Relaxed structures: HfZrSe4

One point defect at a time was put into a sheet of HfZrSe4: Hf vacancy; Zr vacancy; Hf-on-Zr antisite. The perfect cell has 24 atoms. Its lattice was held, and the atoms relaxed.

A sheet of HfZrSe4, relaxed in r2SCAN (VASP):
24
Lattice="-6.5602 7.5811 0 -6.5602 -7.5811 0 0 0 16.1838" pbc="T T F"
Se -7.093 -4.721 6.541
Se -10.373 -2.861 6.541
Se -3.813 -2.861 6.541
Se -7.12 -0.966 6.534
Se -10.4 0.966 6.534
Se -3.84 0.966 6.534
Se -7.093 2.861 6.541
Se -7.12 6.615 6.534
Hf -4.92 -4.735 8.092
Hf -8.2 -2.846 8.092
Zr -11.48 -0.95 8.092
Zr -4.92 -0.95 8.092
Zr -8.2 0.95 8.092
Zr -1.64 0.95 8.092
Hf -4.92 2.846 8.092
Hf -8.2 4.735 8.092
Se -6.027 -2.861 9.642
Se -9.307 2.861 9.642
Se -2.747 2.861 9.642
Se -6.027 4.721 9.642
Se -6 -6.615 9.65
Se -9.281 -0.966 9.65
Se -2.72 -0.966 9.65
Se -6 0.966 9.65

A sheet of HfZrSe4, relaxed in PBEsol (Quantum ESPRESSO):
24
Lattice="-6.4578 7.4678 0 -6.4578 -7.4678 0 0 0 16.1838" pbc="T T F"
Se -6.988 -4.658 6.518
Se -10.217 -2.81 6.518
Se -3.759 -2.81 6.518
Se -7.003 -0.943 6.515
Se -10.231 0.943 6.515
Se -3.774 0.943 6.515
Se -6.988 2.81 6.518
Se -7.003 6.525 6.515
Hf -4.843 -4.665 8.092
Hf -8.072 -2.802 8.092
Zr -11.301 -0.933 8.092
Zr -4.843 -0.933 8.092
Zr -8.072 0.933 8.092
Zr -1.614 0.933 8.092
Hf -4.843 2.802 8.092
Hf -8.072 4.665 8.092
Se -5.913 -6.525 9.668
Se -5.927 -2.81 9.666
Se -9.142 -0.943 9.668
Se -2.684 -0.943 9.668
Se -5.913 0.943 9.668
Se -9.156 2.81 9.666
Se -2.698 2.81 9.666
Se -5.927 4.658 9.666

A neutral Hf vacancy in a sheet of HfZrSe4, 24-atom cell, spin-polarized, relaxed in r2SCAN (VASP):
23
Lattice="-6.5602 7.5811 0 -6.5602 -7.5811 0 0 0 16.1838" pbc="T T F"
Se -4.049 -2.834 6.247
Se -7.18 -4.737 6.437
Se -7.2 -1.027 6.45
Se -10.404 0.813 6.522
Se -3.896 1.122 6.565
Se -7.043 6.636 6.642
Se -10.47 -2.937 6.666
Se -7.477 3.17 7.138
Hf -4.909 -4.687 7.788
Zr -4.849 -0.986 7.894
Hf -8.2 -2.948 8.092
Zr -8.2 0.709 8.092
Zr -1.64 0.855 8.092
Zr -11.552 -0.986 8.29
Hf -4.931 2.894 8.395
Se -8.923 3.17 9.046
Se -5.931 -2.937 9.518
Se -2.797 -0.945 9.542
Se -5.944 -6.459 9.619
Se -9.201 -1.027 9.734
Se -5.997 0.813 9.662
Se -2.66 2.844 9.747
Se -5.791 4.747 9.937

A neutral Hf vacancy in a sheet of HfZrSe4, 24-atom cell, spin-polarized, relaxed in PBEsol (Quantum ESPRESSO):
23
Lattice="-6.4578 7.4678 0 -6.4578 -7.4678 0 0 0 16.1838" pbc="T T F"
Se -3.989 -2.767 6.26
Se -7.082 -4.682 6.414
Se -7.066 -1.014 6.448
Se -10.214 0.797 6.477
Se -10.306 -2.909 6.625
Se -3.836 1.097 6.563
Se -6.922 6.543 6.596
Se -7.354 3.155 7.135
Hf -4.829 -4.632 7.791
Zr -4.775 -0.961 7.962
Hf -8.072 -2.911 8.092
Zr -8.072 0.702 8.092
Zr -1.614 0.822 8.092
Zr -11.37 -0.961 8.222
Hf -4.858 2.835 8.393
Se -8.79 3.155 9.048
Se -5.851 -6.371 9.62
Se -5.838 -2.909 9.559
Se -2.765 -0.924 9.588
Se -9.079 -1.014 9.736
Se -5.93 0.797 9.706
Se -2.605 2.786 9.769
Se -5.698 4.701 9.923

A neutral Zr vacancy in a sheet of HfZrSe4, 24-atom cell, spin-polarized, relaxed in r2SCAN (VASP) (doubtful: the cell's symmetry or starting geometry may have kept it from a lower structure):
23
Lattice="-6.5602 7.5811 0 -6.5602 -7.5811 0 0 0 16.1838" pbc="T T F"
Se -7.123 -4.749 6.486
Se -10.39 -2.946 6.52
Se -3.836 -2.773 6.53
Se -10.496 0.98 6.463
Se -7.152 6.638 6.476
Se -3.865 0.962 6.577
Se -7.183 -0.94 6.716
Se -7.157 2.821 6.728
Hf -4.875 -4.751 8
Zr -11.417 -0.922 7.983
Hf -8.2 -2.884 8.092
Zr -1.64 0.944 8.092
Hf -8.2 4.769 8.092
Zr -4.984 -0.922 8.201
Hf -4.965 2.831 8.183
Se -9.217 -0.94 9.468
Se -9.244 2.821 9.456
Se -5.975 -6.62 9.607
Se -6.011 -2.946 9.664
Se -2.689 -0.943 9.707
Se -5.904 0.98 9.721
Se -2.717 2.832 9.698
Se -6.005 4.808 9.653

A neutral Zr vacancy in a sheet of HfZrSe4, 24-atom cell, spin-polarized, relaxed in PBEsol (Quantum ESPRESSO) (doubtful: the cell's symmetry or starting geometry may have kept it from a lower structure):
23
Lattice="-6.4578 7.4678 0 -6.4578 -7.4678 0 0 0 16.1838" pbc="T T F"
Se -7.012 -4.67 6.463
Se -10.232 -2.893 6.49
Se -3.783 -2.725 6.508
Se -10.32 0.964 6.459
Se -7.042 6.555 6.46
Se -6.982 -0.966 6.632
Se -3.784 0.944 6.553
Se -7.076 2.727 6.752
Hf -4.811 -4.678 8.014
Zr -11.242 -0.903 7.982
Hf -8.072 -2.784 8.092
Zr -1.614 0.955 8.092
Hf -8.072 4.717 8.092
Zr -4.902 -0.903 8.202
Hf -4.875 2.79 8.17
Se -9.068 2.727 9.432
Se -5.902 -6.524 9.631
Se -9.163 -0.966 9.551
Se -5.912 -2.893 9.693
Se -2.645 -0.913 9.724
Se -5.824 0.964 9.725
Se -2.675 2.798 9.721
Se -5.904 4.743 9.676

A neutral Hf-on-Zr antisite in a sheet of HfZrSe4, 24-atom cell, relaxed in r2SCAN (VASP):
24
Lattice="-6.5602 7.5811 0 -6.5602 -7.5811 0 0 0 16.1838" pbc="T T F"
Se -7.091 -4.719 6.542
Se -10.375 -2.864 6.542
Se -3.815 -2.858 6.542
Se -7.132 -0.946 6.543
Se -10.376 0.966 6.541
Se -3.841 0.966 6.536
Se -7.105 2.841 6.55
Se -7.119 6.613 6.534
Hf -4.917 -4.736 8.09
Hf -8.2 -2.842 8.092
Zr -11.478 -0.949 8.09
Zr -4.922 -0.949 8.094
Hf -8.2 0.95 8.092
Zr -1.64 0.951 8.092
Hf -4.923 2.845 8.094
Hf -8.2 4.731 8.092
Se -6 -6.615 9.648
Se -6.025 -2.864 9.641
Se -2.722 -0.968 9.65
Se -9.269 -0.946 9.641
Se -6.025 0.966 9.642
Se -9.295 2.841 9.634
Se -2.749 2.862 9.642
Se -6.026 4.723 9.642

A neutral Hf-on-Zr antisite in a sheet of HfZrSe4, 24-atom cell, relaxed in PBEsol (Quantum ESPRESSO):
24
Lattice="-6.4578 7.4678 0 -6.4578 -7.4678 0 0 0 16.1838" pbc="T T F"
Se -6.988 -4.657 6.518
Se -10.218 -2.812 6.519
Se -3.76 -2.808 6.519
Se -7.009 -0.933 6.519
Se -10.219 0.943 6.518
Se -3.774 0.943 6.516
Se -6.995 2.8 6.522
Se -7.002 6.524 6.515
Hf -4.843 -4.666 8.091
Hf -8.072 -2.8 8.092
Zr -11.301 -0.933 8.091
Zr -4.843 -0.933 8.093
Hf -8.072 0.934 8.092
Zr -1.614 0.934 8.092
Hf -4.844 2.801 8.093
Hf -8.072 4.665 8.092
Se -5.913 -6.525 9.667
Se -5.926 -2.812 9.665
Se -9.136 -0.933 9.665
Se -2.685 -0.944 9.668
Se -5.926 0.943 9.665
Se -9.15 2.8 9.662
Se -2.699 2.811 9.666
Se -5.927 4.66 9.665
